Relaxed structures: Ag3AsS3

A uniaxial stress strained Ag3AsS3 along [0001]. Positive strain is tensile. The atoms and the rest of the lattice relaxed, so that the only stress is the imposed one.

Ag3AsS3 (R3c), -3% uniaxial strain along [0001], relaxed in PBEsol (VASP):
{"group": "R3c", "cell": {"a": 10.739, "c": 8.518}, "sites": [["Ag", "18b", 0.0339, 0.2976, 0.344], ["As", "6a", 0, 0, 0.1473], ["S", "18b", 0.2144, 0.0962, 0.013]]}

Ag3AsS3 (R3c), -1.5% uniaxial strain along [0001], relaxed in PBEsol (VASP):
{"group": "R3c", "cell": {"a": 10.686, "c": 8.65}, "sites": [["Ag", "18b", 0.0342, 0.2963, 0.3441], ["As", "6a", 0, 0, 0.1457], ["S", "18b", 0.215, 0.4512, 0.6801]]}

Ag3AsS3 (R3c), +1.5% uniaxial strain along [0001], relaxed in PBEsol (VASP):
{"group": "R3c", "cell": {"a": 10.573, "c": 8.914}, "sites": [["Ag", "18b", 0.0348, 0.293, 0.344], ["As", "6a", 0, 0, 0.143], ["S", "18b", 0.2145, 0.4492, 0.6811]]}

Ag3AsS3 (R3c), +3% uniaxial strain along [0001], relaxed in PBEsol (VASP):
{"group": "R3c", "cell": {"a": 10.514, "c": 9.045}, "sites": [["Ag", "18b", 0.0353, 0.2909, 0.3439], ["As", "6a", 0, 0, 0.1419], ["S", "18b", 0.2141, 0.448, 0.6816]]}

Ag3AsS3 (R3c), +3% uniaxial strain along [0001], other dimensions held, relaxed in PBEsol (VASP):
{"group": "R3c", "cell": {"a": 10.63, "c": 9.045}, "sites": [["Ag", "18b", 0.0342, 0.2967, 0.3457], ["As", "6a", 0, 0, 0.1386], ["S", "18b", 0.2175, 0.4487, 0.6808]]}
